Trigonal InGa4Bi5 from first principles

This crystal was derived from InGa4Sb5 (R3m) by replacing Sb by Bi.

The geometry is from PBE (420 eV cutoff) under symmetry constraints. Values from the machine-learned potential PET-OMat-S follow a separate relaxation.

Computing times, on virtual CPUs of a shared Intel Xeon (Granite Rapids) server
Method | k-points | One run
PBE | 8×8×8 | 3.8 min on 4 CPUs
r2SCAN | 8×8×8 | 4.8 min on 2 CPUs
PET-OMat-S | n/a | under 1 s on 1 CPU
One run is the wall time to compute the 10-atom cell from scratch, at fixed geometry with those k-points, plus any analysis of its bands, orbitals and charges, which differs between methods.

The density of states is a broadened average over interpolated bands, and can be 20% or more from the value at the Fermi level itself.

Property | Method and value
Formation energy (eV/atom) | PBE gives 0.016, PET-OMat-S gives 0.049
Volume per atom (Å³) | PBE gives 34.88, PET-OMat-S gives 35.15
Bulk modulus (GPa) | PET-OMat-S gives 35
Density of states at E_F (states/eV per atom) | PBE gives 0.13

It has no band gap in PBE.

At 0 K, PET-OMat-S finds a vibration that is very soft or unstable.

The crystal is trigonal, R3m (No. 160, hexagonal axes), with a = 4.617 Å, c = 56.672 Å. Its sites are Ga 3a (0, 0, 0.0021), 3a (0, 0, 0.4006), 3a (0, 0, 0.7991), 3a (0, 0, 0.1977); In 3a (0, 0, 0.6009); Bi 3a (0, 0, 0.0514), 3a (0, 0, 0.4499), 3a (0, 0, 0.8485), 3a (0, 0, 0.2469), 3a (0, 0, 0.6530).